Crystal record: BeMg3O4 (Cm)

This crystal was modelled from BeZn3O4 (Cm; itself made from ZnO by substitution) by replacing Zn by Mg.

Method
We optimised the atoms and lattice with plane-wave PBE in VASP, keeping the symmetry. For comparison we relaxed it with the machine-learned potential MACE-MPA-0.

Computing times, on virtual CPUs of a shared server
Method | k-points | One run
PBE (VASP) | 12×8×12 | 2.9 min on 2 CPUs
MACE-MPA-0 | n/a | under 1 s on 1 CPU
One run is the wall time to compute the 8-atom cell from scratch, at fixed geometry with those k-points, plus any analysis of its bands, orbitals and charges, which differs between methods.

A machine-learned potential finds that this structure, once disturbed, distorts and gains at least 13 meV per atom.

Structure
The crystal is monoclinic (Cm). Its primitive cell in extended XYZ format, in Å:
8
Lattice="0 3.2065 0 -2.6304 0 4.8306 5.6486 -1.6032 -0.1255" pbc="T T T"
Be -0.32 1.603 0.751
O 4.518 1.603 1.218
O 1.143 1.603 1.541
O 2.808 0 3.79
O -0.119 0 4.139
Mg 2.723 1.603 0.341
Mg 1.094 0 2.653
Mg 3.801 1.603 3.165

Mg has 4 O at 1.92 to 2.07 Å; Be has 4 O at 1.66 to 1.89 Å.

Stability
At 0 K, MACE-MPA-0 finds it unstable, with imaginary vibration at the zone centre (down to 149i cm⁻¹).

Properties
Property | PBE | MACE-MPA-0
Band gap (eV) | 3.74 | n/a
Formation energy (eV/atom) | −2.579 | −2.689
Volume per atom (Å³) | 10.80 | 10.91
Harmonic-mean electron mass (m_e) | 0.375 | n/a

In PBE the gap is direct; the valence edge is mainly O p; the conduction edge is mainly O s and Mg s. Local-orbital LDA in the program SIESTA has no result, as it relaxes the crystal to another structure.